Orthorhombic Hf3TiSe8 from first principles

This crystal was built from Hf3TiO8 (Cmmm; itself made from HfO2 by substitution) by replacing O by Se.

The geometry is from PBEsol (VASP, 520 eV cutoff) under symmetry constraints.

Computing times, on virtual CPUs of a shared server
Method | k-points | One run
PBEsol (VASP) | 5×5×7 | 2.7 min on 6 CPUs
One run is the wall time to compute the 12-atom cell from scratch, at fixed geometry with those k-points, plus any analysis of its bands, orbitals and charges, which differs between methods.

A machine-learned potential finds that this structure, once disturbed, distorts and gains at least 276 meV per atom.

Method | Formation energy (eV/atom) | Volume per atom (Å³)
PBEsol | −0.906 | 21.71

It has no band gap in PBEsol, and the states at the Fermi level are mainly Ti d and Se p. The machine-learned potential SevenNet-0 has no result, as it relaxes the crystal to another structure.

The crystal is orthorhombic (Cmmm). Its primitive cell in extended XYZ format, in Å:
12
Lattice="4.0826 -6.5401 0 4.0826 6.5401 0 0 0 4.8774" pbc="T T T"
Se 2.105 -1.765 0
Se 2.105 1.765 0
Se 6.06 -1.765 0
Se 6.06 1.765 0
Se 4.083 1.462 2.439
Se 4.083 5.052 2.439
Se 4.083 -5.052 2.439
Se 4.083 -1.462 2.439
Ti 4.083 0 0
Hf 0 0 0
Hf 2.041 3.27 2.439
Hf 2.041 -3.27 2.439